Orthorhombic GePbCSn from first principles

GePbCSn was derived from GeSiCSn (Pmm2; itself made from SiGe by substitution) by replacing Si by Pb.

PBEsol: plane-wave DFT (GPAW), gave the structure
PET-MAD-S 1.6: machine-learned potential, relaxed for itself

Computing times, on virtual CPUs of a shared server
Method | k-points | One run
PBEsol (GPAW) | 9×11×6 | 1.7 min on 2 CPUs
r2SCAN (VASP) | 9×11×6 | not given
PET-MAD-S 1.6 | n/a | under 1 s on 1 CPU
One run is the wall time to compute the 4-atom cell from scratch, at fixed geometry with those k-points, plus any analysis of its bands, orbitals and charges, which differs between methods.

The cell's proportions changed by 53% as it relaxed. A machine-learned potential finds that this structure, once disturbed, distorts and gains at least 24 meV per atom. The density of states is a broadened average over interpolated bands, and can be 20% or more from the value at the Fermi level itself. The formation energy's elemental references include diamond-cubic C. The Fermi velocity is from interpolated bands, which at times puts it 10 to 20% too low.

Property | Method and value
Formation energy (eV/atom) | PBEsol gives 0.803, PET-MAD-S 1.6 gives 0.769
Volume per atom (Å³) | PBEsol gives 23.05, PET-MAD-S 1.6 gives 23.36
Bulk modulus (GPa) | PET-MAD-S 1.6 gives 66
Density of states at E_F (states/eV per atom) | PBEsol gives 0.33
Mean Fermi velocity (10⁵ m/s) | PBEsol gives 6.5

It has no band gap in PBEsol.

At 0 K, PET-MAD-S 1.6 finds no imaginary vibration in a supercell of 32 atoms. In PBEsol it is unstable against its elements.

The crystal is orthorhombic (Pmm2). Its primitive cell in POSCAR format:
GePbCSn
1.0
3.5707 0 0
0 4.2451 0
0 0 6.082
C Pb Ge Sn
1 1 1 1
Direct
0 0.5 0.7476
0 0 0.9279
0.5 0 0.284
0.5 0.5 0.5405